Relaxed structures: Fe2Pd8Ag

The outermost plane of Fe on both faces of a (100) film of Fe2Pd8Ag was replaced by Mn, Ni or Ru. The film has 22 atoms in its cell. They relaxed, at the in-plane lattice that an earlier step gave it.

A (100) film of Fe2Pd8Ag, about 13 Å thick (on the ordered crystal's own axes), spin-polarized, relaxed in PBEsol:
22
Lattice="3.8746 0 0 0 6.1623 0 0 0 25.5791" pbc="T T F"
Fe 0 5.064 6.799
Pd 1.937 0.621 6.999
Pd 0 2.59 7.51
Pd 1.937 4.405 8.2
Pd 0 0.114 8.914
Ag 1.937 1.954 9.441
Pd 0 3.824 10.096
Pd 1.937 5.658 10.832
Pd 0 1.284 11.419
Pd 1.937 3.195 11.891
Fe 0 4.998 12.447
Fe 1.937 0.884 13.132
Pd 0 2.688 13.688
Pd 1.937 4.599 14.16
Pd 0 0.225 14.747
Pd 1.937 2.059 15.483
Ag 0 3.928 16.138
Pd 1.937 5.769 16.665
Pd 0 1.477 17.379
Pd 1.937 3.292 18.069
Pd 0 5.261 18.58
Fe 1.937 0.819 18.78

A (100) film of Fe2Pd8Ag, about 13 Å thick (on the ordered crystal's own axes), spin-polarized, relaxed in r2SCAN:
22
Lattice="3.8746 0 0 0 6.1623 0 0 0 25.5791" pbc="T T F"
Fe 0 5.097 6.702
Pd 1.937 0.637 6.852
Pd 0 2.612 7.387
Pd 1.937 4.421 8.11
Pd 0 0.121 8.839
Ag 1.937 1.961 9.365
Pd 0 3.828 10.048
Pd 1.937 5.659 10.806
Pd 0 1.28 11.409
Pd 1.937 3.18 11.867
Fe 0 4.983 12.429
Fe 1.937 0.9 13.151
Pd 0 2.703 13.712
Pd 1.937 4.603 14.17
Pd 0 0.223 14.774
Pd 1.937 2.055 15.531
Ag 0 3.921 16.214
Pd 1.937 5.762 16.74
Pd 0 1.461 17.469
Pd 1.937 3.27 18.192
Pd 0 5.246 18.727
Fe 1.937 0.786 18.877

A (100) film of Fe2Pd8Ag, about 13 Å thick (on the ordered crystal's own axes), with Mn for the outermost Fe, spin-polarized, relaxed in PBEsol:
22
Lattice="3.8746 0 0 0 6.1623 0 0 0 24.9803" pbc="T T F"
Mn 0 5.074 6.361
Pd 1.937 0.674 6.722
Pd 0 2.572 7.242
Pd 1.937 4.402 7.902
Pd 0 0.098 8.602
Ag 1.937 1.951 9.159
Pd 0 3.83 9.801
Pd 1.937 5.655 10.526
Pd 0 1.278 11.122
Pd 1.937 3.198 11.595
Fe 0 4.999 12.152
Fe 1.937 0.883 12.828
Pd 0 2.684 13.385
Pd 1.937 4.605 13.859
Pd 0 0.228 14.455
Pd 1.937 2.053 15.179
Ag 0 3.931 15.822
Pd 1.937 5.784 16.378
Pd 0 1.48 17.078
Pd 1.937 3.31 17.738
Pd 0 5.208 18.258
Mn 1.937 0.809 18.619

A (100) film of Fe2Pd8Ag, about 13 Å thick (on the ordered crystal's own axes), with Mn for the outermost Fe, spin-polarized, relaxed in r2SCAN:
22
Lattice="3.8746 0 0 0 6.1623 0 0 0 24.9803" pbc="T T F"
Mn 0 5.096 6.2
Pd 1.937 0.712 6.601
Pd 0 2.606 7.136
Pd 1.937 4.429 7.813
Pd 0 0.11 8.519
Ag 1.937 1.963 9.091
Pd 0 3.841 9.754
Pd 1.937 5.658 10.497
Pd 0 1.271 11.111
Pd 1.937 3.188 11.576
Fe 0 4.983 12.133
Fe 1.937 0.899 12.847
Pd 0 2.694 13.404
Pd 1.937 4.611 13.87
Pd 0 0.224 14.483
Pd 1.937 2.041 15.226
Ag 0 3.919 15.89
Pd 1.937 5.772 16.461
Pd 0 1.453 17.167
Pd 1.937 3.277 17.845
Pd 0 5.17 18.379
Mn 1.937 0.786 18.78

A (100) film of Fe2Pd8Ag, about 13 Å thick (on the ordered crystal's own axes), with Ni for the outermost Fe, spin-polarized, relaxed in PBEsol:
22
Lattice="3.8746 0 0 0 6.1623 0 0 0 24.9803" pbc="T T F"
Ni 0 5.086 6.511
Pd 1.937 0.651 6.753
Pd 0 2.577 7.242
Pd 1.937 4.405 7.923
Pd 0 0.115 8.627
Ag 1.937 1.961 9.162
Pd 0 3.837 9.798
Pd 1.937 5.662 10.539
Pd 0 1.283 11.115
Pd 1.937 3.203 11.596
Fe 0 4.998 12.15
Fe 1.937 0.884 12.83
Pd 0 2.68 13.384
Pd 1.937 4.599 13.865
Pd 0 0.221 14.441
Pd 1.937 2.046 15.182
Ag 0 3.921 15.818
Pd 1.937 5.767 16.353
Pd 0 1.477 17.057
Pd 1.937 3.305 17.738
Pd 0 5.232 18.228
Ni 1.937 0.797 18.469

A (100) film of Fe2Pd8Ag, about 13 Å thick (on the ordered crystal's own axes), with Ni for the outermost Fe, spin-polarized, relaxed in r2SCAN:
22
Lattice="3.8746 0 0 0 6.1623 0 0 0 24.9803" pbc="T T F"
Ni 0 5.142 6.38
Pd 1.937 0.655 6.614
Pd 0 2.594 7.141
Pd 1.937 4.426 7.819
Pd 0 0.116 8.54
Ag 1.937 1.964 9.085
Pd 0 3.834 9.75
Pd 1.937 5.658 10.505
Pd 0 1.273 11.112
Pd 1.937 3.184 11.572
Fe 0 4.983 12.125
Fe 1.937 0.899 12.855
Pd 0 2.698 13.408
Pd 1.937 4.61 13.868
Pd 0 0.224 14.476
Pd 1.937 2.048 15.23
Ag 0 3.918 15.895
Pd 1.937 5.766 16.44
Pd 0 1.456 17.161
Pd 1.937 3.289 17.839
Pd 0 5.227 18.366
Ni 1.937 0.741 18.601

A (100) film of Fe2Pd8Ag, about 13 Å thick (on the ordered crystal's own axes), with Ru for the outermost Fe, spin-polarized, relaxed in PBEsol:
22
Lattice="3.8746 0 0 0 6.1623 0 0 0 24.9803" pbc="T T F"
Ru 0 5.069 6.372
Pd 1.937 0.649 6.705
Pd 0 2.565 7.184
Pd 1.937 4.398 7.914
Pd 0 0.114 8.622
Ag 1.937 1.951 9.148
Pd 0 3.816 9.797
Pd 1.937 5.655 10.533
Pd 0 1.281 11.121
Pd 1.937 3.193 11.594
Fe 0 5 12.145
Fe 1.937 0.882 12.835
Pd 0 2.689 13.386
Pd 1.937 4.602 13.859
Pd 0 0.227 14.447
Pd 1.937 2.067 15.183
Ag 0 3.931 15.832
Pd 1.937 5.769 16.358
Pd 0 1.484 17.067
Pd 1.937 3.317 17.797
Pd 0 5.233 18.275
Ru 1.937 0.813 18.608

A (100) film of Fe2Pd8Ag, about 13 Å thick (on the ordered crystal's own axes), with Ru for the outermost Fe, spin-polarized, relaxed in r2SCAN:
22
Lattice="3.8746 0 0 0 6.1623 0 0 0 24.9803" pbc="T T F"
Ru 0 5.096 6.232
Pd 1.937 0.694 6.562
Pd 0 2.598 7.087
Pd 1.937 4.43 7.825
Pd 0 0.121 8.534
Ag 1.937 1.964 9.075
Pd 0 3.828 9.753
Pd 1.937 5.66 10.501
Pd 0 1.28 11.107
Pd 1.937 3.183 11.572
Fe 0 4.989 12.131
Fe 1.937 0.893 12.85
Pd 0 2.699 13.408
Pd 1.937 4.602 13.873
Pd 0 0.222 14.479
Pd 1.937 2.054 15.227
Ag 0 3.919 15.906
Pd 1.937 5.761 16.447
Pd 0 1.452 17.155
Pd 1.937 3.284 17.894
Pd 0 5.189 18.418
Ru 1.937 0.786 18.748
